Relaxed structures: BiSbSTe2

One point defect at a time was put into BiSbSTe2: Sb vacancy (3-fold site); Sb vacancy (6-fold site). The perfect cell has 30 atoms. Its lattice was held, and the atoms relaxed.

BiSbSTe2 (P1), relaxed in rev-vdW-DF2 (VASP):
30
Lattice="0.8625 4.2402 -7.2957 -9.8875 -2.1201 0.0832 -0.8625 8.4803 7.2957" pbc="T T T"
Bi -1.514 4.239 -5.117
Te -5.555 2.119 -4.324
Te 0.302 2.122 -3.626
Te 0.302 6.362 -3.626
S -3.168 4.238 -2.734
S -3.168 8.478 -2.734
Sb -7.51 2.116 -2.126
Sb -7.51 6.356 -2.126
Sb -2.069 2.124 -1.441
Sb -2.069 6.364 -1.441
Te -5.991 -0.002 -0.719
Te -5.991 4.239 -0.719
Te -5.991 8.479 -0.719
Te -0.154 0 -0.059
Te -0.154 4.24 -0.059
Te -0.154 8.48 -0.059
S -3.609 2.123 0.703
S -3.609 6.364 0.703
S -3.609 10.604 0.703
Bi -8.125 0.001 1.536
Bi -8.125 4.241 1.536
Bi -8.125 8.481 1.536
Bi -2.377 4.239 2.178
Bi -2.377 8.479 2.178
Te -6.418 2.119 2.972
Te -6.418 6.359 2.972
Te -0.56 6.362 3.67
S -4.03 8.478 4.562
Sb -8.373 6.356 5.17
Sb -2.932 6.364 5.854

A neutral Sb vacancy (3-fold site) in BiSbSTe2 (P1), 30-atom cell, relaxed in rev-vdW-DF2 (VASP) (doubtful: a reported test of magnetic order or of stability may not show what is said of it):
29
Lattice="0.8625 4.2402 -7.2957 -9.8875 -2.1201 0.0832 -0.8625 8.4803 7.2957" pbc="T T T"
Bi -7.22 4.207 -5.747
Bi -1.582 4.414 -5.031
Te -5.485 2.125 -4.315
Te 0.365 6.41 -3.607
Te 0.301 2.156 -3.466
S -3.22 4.564 -2.811
S -3.193 8.42 -2.687
Sb -7.42 2.11 -2.14
Sb -7.366 6.432 -2.099
Sb -2.054 6.332 -1.497
Sb -2.156 10.447 -1.492
Te -5.954 0.036 -0.682
Te -5.955 4.257 -0.67
Te -6.031 8.546 -0.614
Te -0.091 4.171 -0.083
Te -0.122 8.557 -0.053
Te -0.074 0.066 -0.035
S -3.563 6.381 0.651
S -3.588 10.585 0.671
S -3.587 2.182 0.884
Bi -8.283 4.05 1.424
Bi -8.28 8.591 1.608
Bi -2.369 4.163 2.108
Bi -2.308 8.444 2.081
Te -6.369 2.211 2.96
Te -6.253 6.42 3.068
Te -0.487 6.414 3.716
S -4.507 7.781 4.131
Sb -8.441 6.414 5.221

A neutral Sb vacancy (6-fold site) in BiSbSTe2 (P1), 30-atom cell, spin-polarized, relaxed in rev-vdW-DF2 (VASP):
29
Lattice="0.8625 4.2402 -7.2957 -9.8875 -2.1201 0.0832 -0.8625 8.4803 7.2957" pbc="T T T"
Bi -7.111 4.164 -5.742
Bi -1.495 4.23 -5.125
Te -5.535 2.104 -4.216
Te 0.273 2.13 -3.628
Te 0.283 6.348 -3.614
S -3.225 4.17 -2.698
S -3.216 8.61 -2.652
Sb -7.403 6.325 -2.11
Sb -2.11 2.145 -1.424
Sb -2.061 6.339 -1.359
Te -6.09 0.125 -0.854
Te -6.055 4.137 -0.845
Te -5.964 8.486 -0.688
Te -0.204 4.235 -0.093
Te -0.171 8.459 -0.058
Te -0.12 0.028 -0.027
S -3.661 2.105 0.637
S -3.66 6.361 0.675
S -3.669 10.612 0.658
Bi -8.055 4.24 1.444
Bi -8.091 8.557 1.631
Bi -2.305 4.203 2.167
Bi -2.366 8.499 2.203
Te -6.337 2.139 2.97
Te -6.383 6.363 2.955
Te -0.595 6.354 3.635
S -4.13 8.422 4.589
Sb -8.269 6.395 5.194
Sb -2.981 6.362 5.851
